Relaxed structures: Cd6SSeTe4

In Cd6SSeTe4, every Cd atom was replaced by Mg, Mn, Zn or Hg. Each began in the structure of Cd6SSeTe4, and the atoms and the lattice relaxed within its symmetry.

Cd6SSeTe4 (P3m1), relaxed in PBEsol (VASP):
{"group": "P3m1", "cell": {"a": 4.47, "c": 21.91}, "sites": [["Cd", "1b", "1/3", "2/3", 0.3347], ["Cd", "1b", "1/3", "2/3", 0.6853], ["Cd", "1b", "1/3", "2/3", 0.9832], ["Cd", "1c", "2/3", "1/3", 0.1593], ["Cd", "1c", "2/3", "1/3", 0.5099], ["Cd", "1c", "2/3", "1/3", 0.8279], ["S", "1b", "1/3", "2/3", 0.8007], ["Se", "1c", "2/3", "1/3", 0.9489], ["Te", "1b", "1/3", "2/3", 0.1121], ["Te", "1b", "1/3", "2/3", 0.4627], ["Te", "1c", "2/3", "1/3", 0.2874], ["Te", "1c", "2/3", "1/3", 0.6379]]}

Cd6SSeTe4 (P3m1), relaxed in SCAN (VASP):
{"group": "P3m1", "cell": {"a": 4.486, "c": 22.038}, "sites": [["Cd", "1b", "1/3", "2/3", 0.3343], ["Cd", "1b", "1/3", "2/3", 0.6864], ["Cd", "1b", "1/3", "2/3", 0.9827], ["Cd", "1c", "2/3", "1/3", 0.158], ["Cd", "1c", "2/3", "1/3", 0.5108], ["Cd", "1c", "2/3", "1/3", 0.8285], ["S", "1b", "1/3", "2/3", 0.8016], ["Se", "1c", "2/3", "1/3", 0.9487], ["Te", "1b", "1/3", "2/3", 0.1112], ["Te", "1b", "1/3", "2/3", 0.4626], ["Te", "1c", "2/3", "1/3", 0.2864], ["Te", "1c", "2/3", "1/3", 0.6386]]}

Mg6SSeTe4 (P3m1), relaxed in PBEsol (VASP):
{"group": "P3m1", "cell": {"a": 4.417, "c": 21.4}, "sites": [["Mg", "1b", "1/3", "2/3", 0.3338], ["Mg", "1b", "1/3", "2/3", 0.6906], ["Mg", "1b", "1/3", "2/3", 0.9773], ["Mg", "1c", "2/3", "1/3", 0.1556], ["Mg", "1c", "2/3", "1/3", 0.5119], ["Mg", "1c", "2/3", "1/3", 0.8277], ["S", "1b", "1/3", "2/3", 0.804], ["Se", "1c", "2/3", "1/3", 0.9473], ["Te", "1b", "1/3", "2/3", 0.1083], ["Te", "1b", "1/3", "2/3", 0.4645], ["Te", "1c", "2/3", "1/3", 0.2864], ["Te", "1c", "2/3", "1/3", 0.6426]]}

Mn6SSeTe4 (P3m1), spin-polarized, relaxed in PBEsol (VASP):
{"group": "P3m1", "cell": {"a": 4.274, "c": 21.013}, "sites": [["Mn", "1b", "1/3", "2/3", 0.3356], ["Mn", "1b", "1/3", "2/3", 0.6919], ["Mn", "1b", "1/3", "2/3", 0.9764], ["Mn", "1c", "2/3", "1/3", 0.1571], ["Mn", "1c", "2/3", "1/3", 0.5138], ["Mn", "1c", "2/3", "1/3", 0.825], ["S", "1b", "1/3", "2/3", 0.8043], ["Se", "1c", "2/3", "1/3", 0.9467], ["Te", "1b", "1/3", "2/3", 0.1075], ["Te", "1b", "1/3", "2/3", 0.4639], ["Te", "1c", "2/3", "1/3", 0.2857], ["Te", "1c", "2/3", "1/3", 0.642]]}

Zn6SSeTe4 (P3m1), relaxed in PBEsol (VASP):
{"group": "P3m1", "cell": {"a": 4.16, "c": 20.466}, "sites": [["S", "1b", "1/3", "2/3", 0.7991], ["Se", "1c", "2/3", "1/3", 0.9484], ["Te", "1b", "1/3", "2/3", 0.1127], ["Te", "1b", "1/3", "2/3", 0.4627], ["Te", "1c", "2/3", "1/3", 0.2877], ["Te", "1c", "2/3", "1/3", 0.6376], ["Zn", "1b", "1/3", "2/3", 0.3347], ["Zn", "1b", "1/3", "2/3", 0.6855], ["Zn", "1b", "1/3", "2/3", 0.9838], ["Zn", "1c", "2/3", "1/3", 0.1598], ["Zn", "1c", "2/3", "1/3", 0.5097], ["Zn", "1c", "2/3", "1/3", 0.8284]]}

Hg6SSeTe4 (P3m1), relaxed in PBEsol (VASP):
{"group": "P3m1", "cell": {"a": 4.489, "c": 22.058}, "sites": [["Hg", "1b", "1/3", "2/3", 0.3351], ["Hg", "1b", "1/3", "2/3", 0.6838], ["Hg", "1b", "1/3", "2/3", 0.9847], ["Hg", "1c", "2/3", "1/3", 0.1603], ["Hg", "1c", "2/3", "1/3", 0.5097], ["Hg", "1c", "2/3", "1/3", 0.8277], ["S", "1b", "1/3", "2/3", 0.7996], ["Se", "1c", "2/3", "1/3", 0.9492], ["Te", "1b", "1/3", "2/3", 0.1132], ["Te", "1b", "1/3", "2/3", 0.4623], ["Te", "1c", "2/3", "1/3", 0.2877], ["Te", "1c", "2/3", "1/3", 0.6367]]}

Hg6SSeTe4 (P3m1), relaxed in SCAN (VASP):
{"group": "P3m1", "cell": {"a": 4.477, "c": 22.041}, "sites": [["Hg", "1b", "1/3", "2/3", 0.3351], ["Hg", "1b", "1/3", "2/3", 0.682], ["Hg", "1b", "1/3", "2/3", 0.9869], ["Hg", "1c", "2/3", "1/3", 0.1612], ["Hg", "1c", "2/3", "1/3", 0.5089], ["Hg", "1c", "2/3", "1/3", 0.8283], ["S", "1b", "1/3", "2/3", 0.7984], ["Se", "1c", "2/3", "1/3", 0.9495], ["Te", "1b", "1/3", "2/3", 0.1144], ["Te", "1b", "1/3", "2/3", 0.4617], ["Te", "1c", "2/3", "1/3", 0.288], ["Te", "1c", "2/3", "1/3", 0.6355]]}

Hg6SSeTe4 (P3m1), held on the lattice of Cd6SSeTe4, relaxed in r2SCAN (VASP):
{"group": "P3m1", "cell": {"a": 4.514, "c": 22.111}, "sites": [["Hg", "1b", "1/3", "2/3", 0.3349], ["Hg", "1b", "1/3", "2/3", 0.6837], ["Hg", "1b", "1/3", "2/3", 0.9845], ["Hg", "1c", "2/3", "1/3", 0.1601], ["Hg", "1c", "2/3", "1/3", 0.5096], ["Hg", "1c", "2/3", "1/3", 0.8277], ["S", "1b", "1/3", "2/3", 0.7998], ["Se", "1c", "2/3", "1/3", 0.9493], ["Te", "1b", "1/3", "2/3", 0.1132], ["Te", "1b", "1/3", "2/3", 0.4624], ["Te", "1c", "2/3", "1/3", 0.2878], ["Te", "1c", "2/3", "1/3", 0.6369]]}

Hg6SSeTe4 (P3m1), held on the lattice of Cd6SSeTe4, relaxed in PBEsol (VASP):
{"group": "P3m1", "cell": {"a": 4.47, "c": 21.917}, "sites": [["Hg", "1b", "1/3", "2/3", 0.335], ["Hg", "1b", "1/3", "2/3", 0.6841], ["Hg", "1b", "1/3", "2/3", 0.9843], ["Hg", "1c", "2/3", "1/3", 0.1601], ["Hg", "1c", "2/3", "1/3", 0.5098], ["Hg", "1c", "2/3", "1/3", 0.8272], ["S", "1b", "1/3", "2/3", 0.8002], ["Se", "1c", "2/3", "1/3", 0.9493], ["Te", "1b", "1/3", "2/3", 0.1131], ["Te", "1b", "1/3", "2/3", 0.4623], ["Te", "1c", "2/3", "1/3", 0.2877], ["Te", "1c", "2/3", "1/3", 0.6369]]}
